Crystal record: Ag8SbAs3 (Amm2)

This crystal was modelled from Cu8SbAs3 (Amm2; itself made from Cu2As by substitution) by replacing Cu by Ag.

Structure relaxed by PBE in the program VASP. Relaxed separately: the machine-learned potential MACE-MPA-0.

Computing times, on virtual CPUs of a shared server
Method | k-points | One run
PBE (VASP) | 9×5×5 | 4.4 min on 2 CPUs
MACE-MPA-0 | n/a | under 1 s on 1 CPU
One run is the wall time to compute the 12-atom cell from scratch, at fixed geometry with those k-points, plus any analysis of its bands, orbitals and charges, which differs between methods.

The density of states is a broadened average over interpolated bands, and can be 20% or more from the value at the Fermi level itself.

{"space_group": "Amm2 (No. 38)", "abc_angstrom": [4.182, 8.396, 13.519], "angles": [90, 90, 90], "sites": [["Ag", "2b", 0.5, 0, 0.7444], ["Ag", "4d", 0, 0.2507, 0.248], ["Ag", "4e", 0.5, 0.2396, 0.4074], ["Ag", "2a", 0, 0, 0.1016], ["Ag", "2b", 0.5, 0, 0.2504], ["Ag", "2a", 0, 0, 0.5896], ["As", "4e", 0.5, 0.2495, 0.1065], ["As", "2a", 0, 0, 0.3916], ["Sb", "2a", 0, 0, 0.8986]]}

Method | Formation energy (eV/atom) | Volume per atom (Å³) | Bulk modulus (GPa) | Density of states within 0.4 eV of E_F (states/eV per atom)
PBE | 0.107 | 19.78 | n/a | 0.38
MACE-MPA-0 | 0.094 | 19.93 | 73 | n/a

It has no band gap in PBE, and the states at the Fermi level are mainly As p and Ag d.

At 0 K, MACE-MPA-0 finds no imaginary vibration in a supercell of 24 atoms. In PBE it is unstable against its elements.